Relaxed structures from a DFT study of Hf on Ge's site in Ge (Fd-3m)

They can include metastable forms and reference structures, such as a clean host or a free molecule. Learned potentials proposed many of the starting structures, and made any amorphous part.

A periodic cell (Ge127Hf, charge -1, atomic moments summing to 0.5 μB), relaxed in r2SCAN:
128
Lattice="11.353 -11.353 0 11.353 0 11.353 0 -11.353 11.353" pbc="T T T"
Hf 10.814 -11.89 2.002
Ge 10.753 -9.259 2.009
Ge 2.096 -0.592 1.999
Ge 7.81 -6.381 2.136
Ge 4.97 -3.541 2.135
Ge 3.558 -4.978 3.55
Ge 12.17 -13.58 3.599
Ge 9.122 -10.529 3.608
Ge 6.371 -7.79 3.551
Ge 13.476 -9.229 4.933
Ge 10.633 -12.065 4.979
Ge 4.956 -6.392 4.993
Ge 10.648 -6.373 4.973
Ge 7.81 -3.542 4.984
Ge 4.979 -0.703 4.972
Ge 7.728 -9.164 5.068
Ge 2.183 -3.619 5.063
Ge 12.047 -16.356 6.428
Ge 9.212 -13.492 6.388
Ge 14.927 -13.468 6.419
Ge 6.347 -10.658 6.428
Ge 12.07 -10.634 6.381
Ge 3.537 -7.814 6.415
Ge 9.236 -7.776 6.422
Ge 6.386 -4.964 6.403
Ge 10.64 -14.903 7.81
Ge 7.801 -12.065 7.809
Ge 13.475 -12.06 7.814
Ge 4.927 -9.247 7.85
Ge 10.644 -9.23 7.814
Ge 16.325 -9.217 7.797
Ge 7.793 -6.379 7.839
Ge 13.488 -6.382 7.796
Ge 4.971 -3.557 7.837
Ge 10.662 -3.505 7.839
Ge 7.848 -0.691 7.839
Ge 2.105 -6.424 7.851
Ge 9.22 -16.33 9.229
Ge 14.893 -16.339 9.245
Ge 6.376 -13.485 9.229
Ge 12.06 -13.485 9.235
Ge 17.751 -13.468 9.234
Ge 9.218 -10.645 9.235
Ge 14.906 -10.635 9.226
Ge 6.363 -7.811 9.245
Ge 12.07 -7.801 9.225
Ge 9.236 -4.952 9.235
Ge 12.096 -19.238 9.29
Ge 3.468 -10.61 9.286
Ge 10.648 -17.758 10.625
Ge 7.794 -14.912 10.639
Ge 4.945 -12.057 10.623
Ge 10.642 -12.062 10.649
Ge 16.324 -12.054 10.647
Ge 13.487 -9.218 10.643
Ge 19.19 -9.213 10.632
Ge 10.651 -6.381 10.646
Ge 16.327 -6.379 10.633
Ge 13.493 -3.519 10.63
Ge 13.475 -14.91 10.653
Ge 7.792 -9.23 10.652
Ge 4.9 -6.451 10.682
Ge 7.772 -3.578 10.654
Ge 1.79 -9.566 10.819
Ge 20.633 -13.433 11.893
Ge 14.755 -19.301 11.982
Ge 9.235 -19.155 12.09
Ge 17.701 -16.357 12.068
Ge 6.381 -16.324 12.08
Ge 12.052 -16.339 12.069
Ge 3.549 -13.471 12.088
Ge 9.215 -13.49 12.063
Ge 14.9 -13.478 12.064
Ge 6.364 -10.654 12.068
Ge 12.065 -10.638 12.069
Ge 17.753 -10.62 12.053
Ge 9.224 -7.804 12.062
Ge 14.911 -7.796 12.065
Ge 12.086 -4.956 12.051
Ge 13.48 -17.782 13.455
Ge 10.64 -14.905 13.477
Ge 16.308 -14.912 13.478
Ge 7.799 -12.065 13.476
Ge 13.484 -12.059 13.484
Ge 19.126 -12.056 13.479
Ge 4.923 -9.223 13.454
Ge 10.644 -9.219 13.483
Ge 16.323 -9.222 13.476
Ge 7.792 -6.396 13.478
Ge 13.484 -6.384 13.475
Ge 10.646 -3.586 13.473
Ge 14.894 -22.03 14.888
Ge 12.027 -19.163 14.89
Ge 17.716 -19.179 14.881
Ge 9.221 -16.312 14.916
Ge 14.879 -16.342 14.882
Ge 20.564 -16.325 14.894
Ge 6.392 -13.483 14.916
Ge 12.057 -13.483 14.9
Ge 17.734 -13.493 14.894
Ge 9.222 -10.648 14.899
Ge 14.904 -10.636 14.905
Ge 12.069 -7.801 14.905
Ge 16.315 -17.744 16.298
Ge 13.479 -14.911 16.306
Ge 19.153 -14.905 16.309
Ge 10.649 -12.056 16.32
Ge 16.327 -12.063 16.308
Ge 7.795 -9.227 16.305
Ge 13.477 -9.228 16.328
Ge 10.641 -6.378 16.308
Ge 14.893 -19.166 17.725
Ge 20.574 -19.157 17.715
Ge 17.732 -16.328 17.729
Ge 14.902 -13.486 17.715
Ge 17.758 -22.001 17.76
Ge 12.057 -16.301 17.76
Ge 9.233 -13.472 17.753
Ge 12.061 -10.645 17.758
Ge 19.16 -17.739 19.138
Ge 16.321 -14.899 19.138
Ge 13.516 -12.068 19.145
Ge 10.639 -9.189 19.146
Ge 20.652 -21.988 20.609
Ge 17.749 -19.157 20.578
Ge 14.902 -16.311 20.577
Ge 12.071 -13.409 20.61
Ge 11.051 -11.656 22.034

A periodic cell (Ge127Hf), relaxed in r2SCAN:
128
Lattice="11.353 -11.353 0 11.353 0 11.353 0 -11.353 11.353" pbc="T T T"
Hf 10.814 -11.881 1.944
Ge 10.785 -9.248 1.993
Ge 2.101 -0.566 1.989
Ge 7.818 -6.381 2.12
Ge 4.967 -3.534 2.123
Ge 6.376 -7.787 3.528
Ge 3.563 -4.977 3.532
Ge 12.153 -13.545 3.613
Ge 9.161 -10.557 3.618
Ge 13.486 -9.221 4.945
Ge 10.627 -12.084 5.013
Ge 7.734 -9.171 5.039
Ge 4.966 -6.389 4.978
Ge 10.65 -6.381 4.963
Ge 2.179 -3.617 5.04
Ge 7.807 -3.545 4.973
Ge 4.971 -0.702 4.962
Ge 12.054 -16.354 6.417
Ge 9.2 -13.506 6.409
Ge 14.916 -13.464 6.4
Ge 6.35 -10.651 6.417
Ge 12.073 -10.632 6.381
Ge 3.546 -7.807 6.393
Ge 9.242 -7.79 6.4
Ge 6.389 -4.963 6.392
Ge 10.644 -14.911 7.818
Ge 7.797 -12.062 7.818
Ge 13.475 -12.063 7.815
Ge 4.937 -9.233 7.838
Ge 10.643 -9.232 7.815
Ge 16.323 -9.218 7.807
Ge 2.123 -6.414 7.835
Ge 7.801 -6.389 7.816
Ge 13.488 -6.383 7.806
Ge 4.964 -3.553 7.818
Ge 10.657 -3.527 7.811
Ge 7.826 -0.695 7.81
Ge 9.226 -16.332 9.235
Ge 14.899 -16.331 9.23
Ge 6.372 -13.479 9.234
Ge 12.061 -13.487 9.232
Ge 17.733 -13.457 9.211
Ge 9.218 -10.644 9.233
Ge 14.901 -10.636 9.223
Ge 6.374 -7.806 9.228
Ge 12.068 -7.803 9.222
Ge 9.247 -4.972 9.211
Ge 12.136 -19.225 9.283
Ge 3.473 -10.569 9.287
Ge 10.67 -17.761 10.622
Ge 7.801 -14.905 10.641
Ge 13.481 -14.911 10.649
Ge 10.637 -12.07 10.648
Ge 4.944 -12.036 10.621
Ge 7.794 -9.226 10.649
Ge 13.478 -9.227 10.649
Ge 19.189 -9.218 10.641
Ge 16.324 -6.382 10.638
Ge 7.738 -3.615 10.594
Ge 13.487 -3.517 10.641
Ge 16.315 -12.059 10.652
Ge 4.922 -6.433 10.66
Ge 10.647 -6.391 10.652
Ge 10.837 -0.516 10.669
Ge 1.866 -9.476 10.844
Ge 14.803 -19.255 11.986
Ge 20.527 -13.538 11.977
Ge 9.251 -19.156 12.073
Ge 17.701 -16.355 12.07
Ge 6.382 -16.318 12.065
Ge 12.06 -16.334 12.062
Ge 3.548 -13.454 12.072
Ge 9.216 -13.489 12.065
Ge 14.894 -13.482 12.062
Ge 6.37 -10.645 12.062
Ge 12.055 -10.646 12.062
Ge 17.75 -10.631 12.05
Ge 9.222 -7.811 12.061
Ge 14.904 -7.801 12.054
Ge 12.074 -4.955 12.051
Ge 13.497 -17.767 13.457
Ge 10.646 -14.906 13.479
Ge 16.307 -14.91 13.483
Ge 7.8 -12.06 13.479
Ge 13.476 -12.065 13.484
Ge 19.118 -12.081 13.505
Ge 4.939 -9.21 13.457
Ge 10.64 -9.227 13.486
Ge 16.317 -9.229 13.479
Ge 7.797 -6.4 13.481
Ge 13.478 -6.39 13.48
Ge 10.627 -3.591 13.507
Ge 14.9 -22.007 14.882
Ge 12.051 -19.155 14.882
Ge 17.723 -19.171 14.891
Ge 9.223 -16.315 14.903
Ge 14.885 -16.335 14.891
Ge 20.555 -16.344 14.922
Ge 6.388 -13.481 14.903
Ge 12.057 -13.484 14.9
Ge 17.716 -13.503 14.921
Ge 9.219 -10.646 14.901
Ge 14.895 -10.642 14.898
Ge 12.065 -7.81 14.9
Ge 16.317 -17.742 16.313
Ge 13.482 -14.905 16.316
Ge 19.146 -14.915 16.331
Ge 10.647 -12.059 16.321
Ge 16.308 -12.062 16.325
Ge 7.8 -9.224 16.316
Ge 13.481 -9.227 16.327
Ge 10.645 -6.399 16.326
Ge 17.741 -21.994 17.744
Ge 14.898 -19.16 17.732
Ge 20.578 -19.17 17.739
Ge 12.064 -16.316 17.744
Ge 17.727 -16.332 17.747
Ge 9.228 -13.477 17.74
Ge 14.89 -13.481 17.738
Ge 12.061 -10.643 17.746
Ge 19.165 -17.743 19.156
Ge 16.318 -14.896 19.156
Ge 13.511 -12.039 19.166
Ge 10.669 -9.197 19.168
Ge 20.616 -21.993 20.578
Ge 17.749 -19.159 20.579
Ge 14.898 -16.308 20.579
Ge 12.066 -13.441 20.576

A periodic cell (Ge127Hf, charge -2), relaxed in r2SCAN:
128
Lattice="11.353 -11.353 0 11.353 0 11.353 0 -11.353 11.353" pbc="T T T"
Hf 10.737 -11.962 1.976
Ge 10.787 -9.31 1.994
Ge 2.057 -0.533 1.969
Ge 7.823 -6.387 2.123
Ge 4.961 -3.529 2.122
Ge 6.372 -7.784 3.53
Ge 3.558 -4.971 3.533
Ge 12.16 -13.569 3.57
Ge 9.126 -10.543 3.605
Ge 13.483 -9.22 4.939
Ge 10.636 -12.072 4.979
Ge 7.736 -9.165 5.046
Ge 4.964 -6.385 4.977
Ge 10.655 -6.377 4.971
Ge 2.173 -3.605 5.035
Ge 7.812 -3.54 4.977
Ge 4.971 -0.697 4.971
Ge 12.052 -16.353 6.412
Ge 9.213 -13.495 6.383
Ge 14.916 -13.465 6.402
Ge 6.349 -10.65 6.415
Ge 12.066 -10.635 6.367
Ge 3.542 -7.803 6.392
Ge 9.236 -7.778 6.407
Ge 6.387 -4.959 6.389
Ge 10.639 -14.911 7.812
Ge 7.8 -12.072 7.808
Ge 13.477 -12.058 7.81
Ge 4.939 -9.228 7.838
Ge 10.648 -9.232 7.808
Ge 16.329 -9.219 7.805
Ge 2.12 -6.415 7.842
Ge 7.804 -6.374 7.829
Ge 13.488 -6.38 7.805
Ge 4.971 -3.548 7.824
Ge 10.674 -3.497 7.845
Ge 7.859 -0.684 7.846
Ge 9.224 -16.335 9.229
Ge 14.901 -16.331 9.233
Ge 6.373 -13.483 9.226
Ge 12.059 -13.484 9.225
Ge 17.748 -13.458 9.218
Ge 3.484 -10.608 9.25
Ge 9.218 -10.644 9.223
Ge 14.903 -10.636 9.221
Ge 6.369 -7.796 9.235
Ge 12.063 -7.802 9.218
Ge 9.243 -4.949 9.222
Ge 12.103 -19.229 9.258
Ge 10.654 -17.772 10.629
Ge 7.798 -14.913 10.638
Ge 4.939 -12.059 10.625
Ge 16.325 -12.057 10.65
Ge 7.793 -9.23 10.647
Ge 13.485 -9.222 10.646
Ge 19.204 -9.227 10.637
Ge 10.651 -6.384 10.645
Ge 16.33 -6.378 10.639
Ge 7.761 -3.588 10.631
Ge 13.48 -3.503 10.63
Ge 13.476 -14.912 10.65
Ge 10.637 -12.069 10.65
Ge 4.898 -6.452 10.68
Ge 1.819 -9.56 10.755
Ge 20.596 -13.479 11.912
Ge 14.749 -19.298 11.988
Ge 12.075 -4.951 12.045
Ge 9.256 -19.18 12.091
Ge 17.698 -16.356 12.068
Ge 6.382 -16.318 12.074
Ge 12.053 -16.341 12.059
Ge 9.21 -13.489 12.062
Ge 14.896 -13.48 12.057
Ge 3.522 -13.446 12.087
Ge 6.36 -10.649 12.057
Ge 12.058 -10.64 12.061
Ge 17.757 -10.629 12.05
Ge 9.222 -7.805 12.055
Ge 14.907 -7.795 12.051
Ge 13.475 -17.786 13.465
Ge 10.644 -14.909 13.478
Ge 16.303 -14.915 13.486
Ge 7.795 -12.062 13.48
Ge 13.479 -12.066 13.486
Ge 19.111 -12.078 13.509
Ge 4.919 -9.229 13.46
Ge 10.639 -9.225 13.488
Ge 16.322 -9.226 13.471
Ge 7.791 -6.403 13.484
Ge 13.483 -6.383 13.471
Ge 10.632 -3.618 13.506
Ge 14.881 -22.028 14.877
Ge 12.018 -19.175 14.878
Ge 17.706 -19.18 14.874
Ge 9.221 -16.316 14.907
Ge 14.874 -16.348 14.88
Ge 20.557 -16.344 14.912
Ge 6.382 -13.481 14.908
Ge 12.055 -13.487 14.901
Ge 17.717 -13.496 14.911
Ge 9.214 -10.645 14.901
Ge 14.9 -10.636 14.895
Ge 12.069 -7.801 14.894
Ge 16.313 -17.748 16.309
Ge 13.483 -14.918 16.315
Ge 19.145 -14.916 16.322
Ge 10.647 -12.058 16.325
Ge 16.311 -12.067 16.32
Ge 7.787 -9.222 16.313
Ge 13.481 -9.227 16.324
Ge 10.64 -6.396 16.32
Ge 14.894 -19.163 17.732
Ge 20.568 -19.159 17.719
Ge 17.727 -16.332 17.74
Ge 14.896 -13.487 17.722
Ge 12.063 -10.64 17.748
Ge 17.756 -22.004 17.756
Ge 12.053 -16.301 17.757
Ge 9.23 -13.475 17.752
Ge 13.51 -12.074 19.145
Ge 10.636 -9.195 19.144
Ge 19.158 -17.747 19.155
Ge 16.316 -14.904 19.153
Ge 20.682 -22 20.621
Ge 17.752 -19.166 20.588
Ge 14.893 -16.306 20.585
Ge 12.047 -13.371 20.625
Ge 11.144 -11.552 22.067

A periodic cell (Ge127Hf, charge -1, atomic moments summing to 0.6 μB), relaxed in r2SCAN:
128
Lattice="11.353 -11.353 0 11.353 0 11.353 0 -11.353 11.353" pbc="T T T"
Hf 10.763 -11.931 1.985
Ge 10.775 -9.286 2.004
Ge 2.077 -0.557 1.981
Ge 7.824 -6.383 2.125
Ge 4.966 -3.53 2.125
Ge 6.375 -7.783 3.532
Ge 3.56 -4.971 3.536
Ge 12.161 -13.556 3.595
Ge 9.138 -10.545 3.625
Ge 13.484 -9.22 4.945
Ge 10.63 -12.076 5.003
Ge 4.967 -6.383 4.979
Ge 10.652 -6.375 4.977
Ge 2.176 -3.609 5.043
Ge 7.81 -3.542 4.978
Ge 4.974 -0.7 4.975
Ge 7.733 -9.162 5.051
Ge 12.054 -16.354 6.416
Ge 9.207 -13.5 6.4
Ge 14.917 -13.464 6.408
Ge 6.351 -10.651 6.417
Ge 12.069 -10.632 6.377
Ge 3.547 -7.803 6.392
Ge 9.238 -7.78 6.412
Ge 6.388 -4.959 6.394
Ge 10.643 -14.911 7.816
Ge 7.799 -12.064 7.815
Ge 13.475 -12.058 7.816
Ge 4.944 -9.227 7.836
Ge 10.647 -9.23 7.815
Ge 16.327 -9.218 7.808
Ge 2.126 -6.41 7.837
Ge 7.801 -6.377 7.83
Ge 13.49 -6.381 7.808
Ge 4.971 -3.547 7.826
Ge 10.667 -3.502 7.839
Ge 7.855 -0.687 7.838
Ge 9.225 -16.332 9.233
Ge 14.902 -16.33 9.234
Ge 6.375 -13.482 9.231
Ge 12.059 -13.484 9.231
Ge 17.746 -13.455 9.219
Ge 9.22 -10.643 9.232
Ge 14.903 -10.635 9.225
Ge 6.371 -7.801 9.236
Ge 12.067 -7.802 9.224
Ge 9.245 -4.955 9.222
Ge 12.117 -19.218 9.263
Ge 3.49 -10.591 9.261
Ge 10.661 -17.764 10.627
Ge 7.801 -14.908 10.643
Ge 4.943 -12.051 10.624
Ge 19.2 -9.221 10.64
Ge 10.649 -6.386 10.65
Ge 16.328 -6.38 10.639
Ge 7.75 -3.598 10.621
Ge 13.484 -3.508 10.636
Ge 13.48 -14.909 10.65
Ge 10.641 -12.066 10.653
Ge 16.323 -12.056 10.653
Ge 7.795 -9.228 10.651
Ge 13.485 -9.222 10.651
Ge 4.896 -6.454 10.674
Ge 1.831 -9.531 10.768
Ge 20.576 -13.492 11.934
Ge 14.756 -19.297 11.992
Ge 12.073 -4.95 12.048
Ge 9.255 -19.167 12.085
Ge 17.693 -16.363 12.071
Ge 6.384 -16.318 12.073
Ge 12.057 -16.337 12.06
Ge 3.536 -13.451 12.082
Ge 9.216 -13.487 12.065
Ge 14.898 -13.481 12.061
Ge 6.363 -10.648 12.06
Ge 12.061 -10.641 12.067
Ge 17.76 -10.631 12.053
Ge 9.222 -7.807 12.061
Ge 14.908 -7.797 12.058
Ge 13.477 -17.783 13.463
Ge 10.646 -14.908 13.479
Ge 16.304 -14.915 13.486
Ge 7.797 -12.06 13.48
Ge 13.481 -12.066 13.487
Ge 19.12 -12.082 13.511
Ge 4.923 -9.227 13.463
Ge 10.64 -9.225 13.489
Ge 16.324 -9.228 13.477
Ge 7.793 -6.401 13.485
Ge 13.481 -6.381 13.476
Ge 10.629 -3.6 13.505
Ge 14.886 -22.026 14.887
Ge 12.026 -19.168 14.888
Ge 17.712 -19.177 14.883
Ge 9.224 -16.314 14.909
Ge 14.878 -16.345 14.885
Ge 20.559 -16.342 14.916
Ge 6.386 -13.479 14.909
Ge 12.056 -13.485 14.902
Ge 17.718 -13.501 14.916
Ge 9.217 -10.647 14.902
Ge 14.9 -10.638 14.897
Ge 12.068 -7.804 14.897
Ge 16.316 -17.744 16.312
Ge 13.481 -14.913 16.315
Ge 19.149 -14.914 16.327
Ge 10.649 -12.057 16.326
Ge 16.312 -12.065 16.321
Ge 7.793 -9.225 16.315
Ge 13.483 -9.224 16.325
Ge 10.643 -6.396 16.321
Ge 14.897 -19.16 17.733
Ge 20.572 -19.162 17.725
Ge 17.729 -16.33 17.743
Ge 9.23 -13.475 17.748
Ge 14.896 -13.487 17.726
Ge 12.066 -10.639 17.747
Ge 17.755 -21.999 17.759
Ge 12.058 -16.303 17.76
Ge 13.519 -12.056 19.149
Ge 10.653 -9.189 19.149
Ge 19.163 -17.743 19.154
Ge 16.318 -14.9 19.155
Ge 20.666 -21.988 20.606
Ge 17.752 -19.161 20.584
Ge 14.896 -16.306 20.584
Ge 12.066 -13.392 20.604
Ge 11.038 -11.667 22.062

A periodic cell (Ge127Hf, charge -1, atomic moments summing to 0.6 μB), relaxed in r2SCAN:
128
Lattice="11.353 -11.353 0 11.353 0 11.353 0 -11.353 11.353" pbc="T T T"
Ge 10.687 -9.334 2.006
Ge 2.016 -0.663 2.009
Ge 7.798 -6.393 2.137
Ge 4.956 -3.552 2.138
Ge 12.102 -13.471 3.54
Ge 9.235 -10.602 3.54
Ge 6.377 -7.803 3.569
Ge 3.549 -4.976 3.569
Ge 10.649 -12.056 4.937
Ge 7.789 -9.232 4.979
Ge 13.492 -9.215 4.988
Ge 4.955 -6.397 4.992
Ge 2.121 -3.563 4.978
Ge 7.807 -3.546 4.99
Ge 10.581 -6.316 5.065
Ge 5.04 -0.773 5.068
Ge 12.067 -16.344 6.417
Ge 9.234 -13.471 6.376
Ge 14.885 -13.512 6.425
Ge 12.055 -10.651 6.385
Ge 6.359 -10.638 6.417
Ge 3.532 -7.82 6.41
Ge 9.194 -7.82 6.424
Ge 6.38 -4.973 6.405
Ge 10.637 -14.904 7.8
Ge 7.799 -12.069 7.8
Ge 13.481 -12.056 7.817
Ge 10.649 -9.225 7.816
Ge 16.325 -9.22 7.812
Ge 7.794 -6.38 7.84
Ge 13.485 -6.381 7.811
Ge 4.973 -3.56 7.841
Ge 10.659 -3.519 7.842
Ge 7.834 -0.694 7.843
Ge 4.906 -9.253 7.855
Ge 2.099 -6.444 7.855
Ge 9.224 -16.328 9.228
Ge 14.882 -16.34 9.238
Ge 6.374 -13.481 9.229
Ge 12.055 -13.486 9.229
Ge 17.756 -13.479 9.245
Ge 9.218 -10.651 9.228
Ge 14.907 -10.641 9.237
Ge 6.365 -7.823 9.236
Ge 12.065 -7.801 9.237
Ge 9.228 -4.951 9.245
Ge 12.048 -19.257 9.277
Ge 3.444 -10.657 9.276
Ge 10.633 -17.77 10.633
Ge 7.796 -14.908 10.635
Ge 13.475 -14.905 10.649
Ge 4.93 -12.072 10.632
Ge 10.636 -12.068 10.646
Ge 7.799 -9.231 10.649
Ge 19.18 -9.228 10.625
Ge 16.331 -6.374 10.64
Ge 13.476 -3.529 10.625
Ge 16.332 -12.056 10.655
Ge 1.638 -9.711 10.714
Ge 13.483 -9.224 10.651
Ge 4.996 -6.358 10.658
Ge 10.649 -6.377 10.654
Ge 7.875 -3.478 10.679
Ge 10.968 -0.383 10.761
Ge 14.838 -19.213 11.889
Ge 20.73 -13.329 11.981
Ge 9.224 -19.17 12.091
Ge 6.387 -16.316 12.082
Ge 12.04 -16.333 12.055
Ge 17.779 -16.28 12.066
Ge 3.53 -13.482 12.091
Ge 9.212 -13.491 12.066
Ge 14.9 -13.48 12.066
Ge 6.367 -10.665 12.055
Ge 12.058 -10.648 12.071
Ge 17.76 -10.632 12.069
Ge 9.223 -7.808 12.066
Ge 14.909 -7.797 12.065
Ge 12.073 -4.948 12.069
Hf 13.329 -20.73 13.376
Ge 13.488 -17.697 13.476
Ge 10.641 -14.903 13.475
Ge 16.337 -14.885 13.479
Ge 7.799 -12.063 13.475
Ge 13.479 -12.066 13.486
Ge 19.209 -12.053 13.455
Ge 5.001 -9.22 13.481
Ge 10.639 -9.226 13.486
Ge 16.326 -9.22 13.479
Ge 7.819 -6.369 13.479
Ge 13.485 -6.381 13.479
Ge 10.652 -3.498 13.454
Ge 17.747 -19.144 14.895
Ge 9.21 -16.309 14.902
Ge 14.918 -16.31 14.895
Ge 20.603 -16.292 14.88
Ge 6.397 -13.496 14.902
Ge 12.054 -13.487 14.906
Ge 17.767 -13.454 14.881
Ge 9.218 -10.652 14.905
Ge 14.902 -10.637 14.902
Ge 12.067 -7.804 14.902
Ge 15.008 -22.104 14.967
Ge 11.958 -19.049 14.96
Ge 16.329 -17.73 16.31
Ge 13.484 -14.909 16.307
Ge 19.168 -14.89 16.299
Ge 10.644 -12.061 16.328
Ge 16.332 -12.057 16.306
Ge 7.797 -9.223 16.307
Ge 13.473 -9.232 16.322
Ge 10.647 -6.373 16.306
Ge 20.573 -19.152 17.712
Ge 14.917 -19.142 17.744
Ge 17.75 -16.308 17.73
Ge 14.906 -13.486 17.712
Ge 17.773 -21.982 17.779
Ge 12.076 -16.286 17.777
Ge 9.228 -13.478 17.762
Ge 12.059 -10.645 17.758
Ge 19.16 -17.737 19.139
Ge 16.32 -14.899 19.139
Ge 13.489 -12.1 19.139
Ge 10.606 -9.214 19.139
Ge 20.641 -22.025 20.619
Ge 17.751 -19.152 20.582
Ge 14.905 -16.308 20.582
Ge 12.033 -13.419 20.621

A periodic cell (Ge53Hf), relaxed in HSE06:
54
Lattice="8.5147 -8.5147 0 8.5147 0 8.5147 0 -8.5147 8.5147" pbc="T T T"
Hf 8.079 -8.95 1.931
Ge 7.929 -6.321 1.989
Ge 2.192 -0.586 1.989
Ge 5.003 -3.511 2.118
Ge 3.568 -4.945 3.515
Ge 9.374 -10.691 3.572
Ge 6.34 -7.645 3.573
Ge 7.821 -9.204 4.946
Ge 10.671 -6.361 4.92
Ge 7.832 -3.49 4.962
Ge 5.026 -0.683 4.963
Ge 4.88 -6.332 5.056
Ge 2.179 -3.633 5.056
Ge 6.389 -10.639 6.342
Ge 12.101 -10.614 6.375
Ge 9.26 -7.77 6.36
Ge 6.415 -4.928 6.376
Ge 9.266 -13.568 6.466
Ge 3.462 -7.762 6.462
Ge 7.843 -12.036 7.746
Ge 4.991 -9.187 7.745
Ge 10.666 -9.203 7.779
Ge 7.824 -6.364 7.778
Ge 13.535 -6.35 7.762
Ge 4.882 -3.632 7.797
Ge 10.681 -3.498 7.762
Ge 8.093 -0.427 7.78
Ge 1.812 -6.705 8.036
Ge 14.931 -10.614 8.986
Ge 11.935 -13.608 9.139
Ge 6.414 -13.427 9.199
Ge 3.6 -10.615 9.2
Ge 9.244 -10.625 9.2
Ge 6.402 -7.785 9.2
Ge 12.102 -7.762 9.182
Ge 9.265 -4.929 9.181
Ge 10.665 -12.071 10.582
Ge 7.835 -9.193 10.605
Ge 13.516 -9.201 10.593
Ge 4.957 -6.365 10.583
Ge 10.665 -6.364 10.604
Ge 7.824 -3.514 10.589
Ge 14.905 -13.456 12
Ge 6.425 -10.605 12.049
Ge 12.088 -10.637 12
Ge 9.251 -7.777 12.039
Ge 12.106 -16.318 12.058
Ge 9.229 -13.439 12.058
Ge 13.492 -12.051 13.422
Ge 10.706 -9.191 13.423
Ge 7.838 -6.322 13.423
Ge 14.975 -16.28 14.876
Ge 12.085 -13.462 14.878
Ge 9.266 -10.573 14.877

A periodic cell (Ge53Hf, charge -1, net moment 1 μB), relaxed in HSE06:
54
Lattice="8.5147 -8.5147 0 8.5147 0 8.5147 0 -8.5147 8.5147" pbc="T T T"
Hf 8.025 -9.003 1.972
Ge 7.931 -6.369 1.983
Ge 2.149 -0.578 1.973
Ge 5.008 -3.508 2.113
Ge 3.575 -4.935 3.527
Ge 9.383 -10.721 3.567
Ge 6.308 -7.636 3.578
Ge 7.831 -9.191 4.928
Ge 10.67 -6.362 4.898
Ge 7.848 -3.481 4.968
Ge 5.036 -0.667 4.968
Ge 4.888 -6.319 5.074
Ge 2.188 -3.62 5.069
Ge 6.4 -10.632 6.323
Ge 9.251 -13.57 6.444
Ge 12.124 -10.609 6.388
Ge 3.461 -7.783 6.438
Ge 9.265 -7.765 6.354
Ge 6.418 -4.902 6.392
Ge 7.832 -12.042 7.74
Ge 4.987 -9.202 7.738
Ge 13.542 -6.341 7.746
Ge 10.691 -3.494 7.744
Ge 10.674 -9.197 7.777
Ge 7.83 -6.359 7.775
Ge 4.917 -3.593 7.84
Ge 1.774 -6.75 7.986
Ge 15.005 -10.548 8.95
Ge 11.92 -13.626 9.094
Ge 6.419 -13.439 9.215
Ge 3.589 -10.615 9.214
Ge 9.246 -10.63 9.189
Ge 6.397 -7.787 9.188
Ge 12.109 -7.748 9.177
Ge 9.283 -4.926 9.174
Ge 10.664 -12.09 10.566
Ge 7.836 -9.194 10.596
Ge 13.513 -9.175 10.58
Ge 4.942 -6.368 10.568
Ge 10.678 -6.354 10.603
Ge 7.848 -3.526 10.569
Ge 12.1 -16.332 12.04
Ge 14.904 -13.45 11.962
Ge 9.214 -13.446 12.042
Ge 12.097 -10.643 11.961
Ge 9.256 -7.775 12.032
Ge 6.429 -10.602 12.053
Ge 13.502 -12.046 13.397
Ge 10.711 -9.216 13.396
Ge 7.819 -6.318 13.398
Ge 15.006 -16.275 14.889
Ge 12.09 -13.459 14.854
Ge 9.27 -10.544 14.892
Ge 8.244 -8.79 16.304

A periodic cell (Ge53Hf, charge -2), relaxed in HSE06:
54
Lattice="8.5147 -8.5147 0 8.5147 0 8.5147 0 -8.5147 8.5147" pbc="T T T"
Hf 7.962 -9.063 1.972
Ge 7.946 -6.433 1.995
Ge 2.089 -0.556 1.98
Ge 4.989 -3.523 2.127
Ge 9.372 -10.761 3.56
Ge 6.269 -7.633 3.586
Ge 3.561 -4.943 3.564
Ge 7.824 -9.189 4.907
Ge 10.661 -6.368 4.907
Ge 7.84 -3.502 4.991
Ge 5.015 -0.672 4.991
Ge 4.877 -6.331 5.109
Ge 2.167 -3.622 5.097
Ge 6.404 -10.628 6.331
Ge 12.113 -10.618 6.422
Ge 9.249 -7.777 6.363
Ge 6.406 -4.908 6.43
Ge 9.235 -13.598 6.465
Ge 3.432 -7.803 6.457
Ge 7.81 -12.067 7.753
Ge 4.961 -9.225 7.753
Ge 10.656 -9.198 7.805
Ge 7.825 -6.375 7.804
Ge 13.53 -6.35 7.762
Ge 10.677 -3.506 7.757
Ge 4.933 -3.571 7.882
Ge 1.729 -6.801 8.006
Ge 15.04 -10.534 8.958
Ge 11.903 -13.638 9.072
Ge 9.23 -10.655 9.211
Ge 6.37 -7.801 9.21
Ge 12.1 -7.753 9.209
Ge 9.28 -4.94 9.203
Ge 6.416 -13.47 9.254
Ge 3.553 -10.619 9.251
Ge 10.66 -12.118 10.583
Ge 7.825 -9.203 10.62
Ge 13.488 -9.166 10.601
Ge 4.91 -6.369 10.583
Ge 10.668 -6.366 10.631
Ge 7.848 -3.567 10.581
Ge 12.08 -16.355 12.048
Ge 9.186 -13.467 12.049
Ge 14.89 -13.468 11.97
Ge 12.084 -10.653 11.966
Ge 6.411 -10.618 12.078
Ge 9.242 -7.787 12.073
Ge 13.498 -12.049 13.404
Ge 10.692 -9.254 13.423
Ge 7.781 -6.335 13.427
Ge 14.994 -16.301 14.929
Ge 12.084 -13.463 14.87
Ge 9.239 -10.553 14.93
Ge 8.309 -8.718 16.314
